Relaxed structures: SiGe

Films of SiGe with (010) faces were cut to different thicknesses. Hydrogen caps every broken bond. Indices refer to the conventional cell of the ordered crystal (Amm2). On the cubic axes of the simpler crystal in which Si and Ge aren't told apart, (010) is of the type {110}. The in-plane lattice was held at the bulk's, and all atoms relaxed.

The (010) surface of SiGe (Amm2), 5.9 Å film, hydrogen-capped, relaxed in PBE:
20
Lattice="11.195 0 0 0 3.9629 0 0 0 19.5188" pbc="T T F"
H 3.266 1.981 6.545
H 8.998 1.981 6.504
H 0.931 0 6.623
H 6.393 0 6.583
Si 0.038 0 7.834
Si 5.526 0 7.811
Ge 4.163 1.981 7.814
Ge 9.871 1.981 7.789
Si 1.402 0 9.759
Ge 6.936 0 9.759
Si 2.735 1.981 9.759
Ge 8.392 1.981 9.759
Si 0.038 0 11.685
Si 5.526 0 11.708
Ge 4.163 1.981 11.705
Ge 9.871 1.981 11.73
H 0.931 0 12.895
H 6.393 0 12.935
H 3.266 1.981 12.973
H 8.998 1.981 13.015

The (010) surface of SiGe (Amm2), 9.9 Å film, hydrogen-capped, relaxed in PBE:
28
Lattice="11.195 0 0 0 3.9629 0 0 0 23.4801" pbc="T T F"
H 9.092 1.981 6.454
H 6.328 0 6.562
H 3.205 1.981 6.57
H 1.015 0 6.682
Si 5.48 0 7.804
Ge 4.118 1.981 7.827
Ge 9.922 1.981 7.768
Si 0.086 0 7.865
Ge 6.935 0 9.723
Ge 8.394 1.981 9.701
Si 1.399 0 9.83
Si 2.737 1.981 9.809
Si 0.001 0 11.742
Si 5.598 0 11.738
Ge 4.2 1.981 11.74
Ge 9.798 1.981 11.74
Si 6.997 0 13.65
Si 8.335 1.981 13.671
Ge 1.338 0 13.757
Ge 2.796 1.981 13.779
Si 5.683 0 15.615
Si 11.078 0 15.676
Ge 4.325 1.981 15.713
Ge 9.716 1.981 15.653
H 6.613 0 16.798
H 0.731 0 16.918
H 8.802 1.981 16.911
H 3.495 1.981 17.026

The (010) surface of SiGe (Amm2), 13.9 Å film, hydrogen-capped, relaxed in PBE:
36
Lattice="11.195 0 0 0 3.9629 0 0 0 27.4414" pbc="T T F"
H 9.094 1.981 6.459
H 6.342 0 6.583
H 3.218 1.981 6.551
H 1.017 0 6.676
Si 5.481 0 7.816
Ge 4.118 1.981 7.818
Ge 9.927 1.981 7.771
Si 0.091 0 7.862
Ge 6.94 0 9.735
Ge 8.393 1.981 9.701
Si 1.398 0 9.831
Si 2.741 1.981 9.801
Si 11.174 0 11.733
Ge 4.227 1.981 11.718
Si 5.624 0 11.764
Ge 9.776 1.981 11.752
Ge 1.344 0 13.721
Si 6.991 0 13.721
Ge 2.794 1.981 13.721
Si 8.344 1.981 13.721
Si 5.624 0 15.677
Si 11.174 0 15.708
Ge 4.227 1.981 15.724
Ge 9.776 1.981 15.69
Si 1.398 0 17.61
Si 2.741 1.981 17.64
Ge 6.94 0 17.707
Ge 8.393 1.981 17.741
Si 0.091 0 19.579
Si 5.481 0 19.625
Ge 4.118 1.981 19.623
Ge 9.927 1.981 19.671
H 1.017 0 20.765
H 6.342 0 20.859
H 3.218 1.981 20.89
H 9.094 1.981 20.982
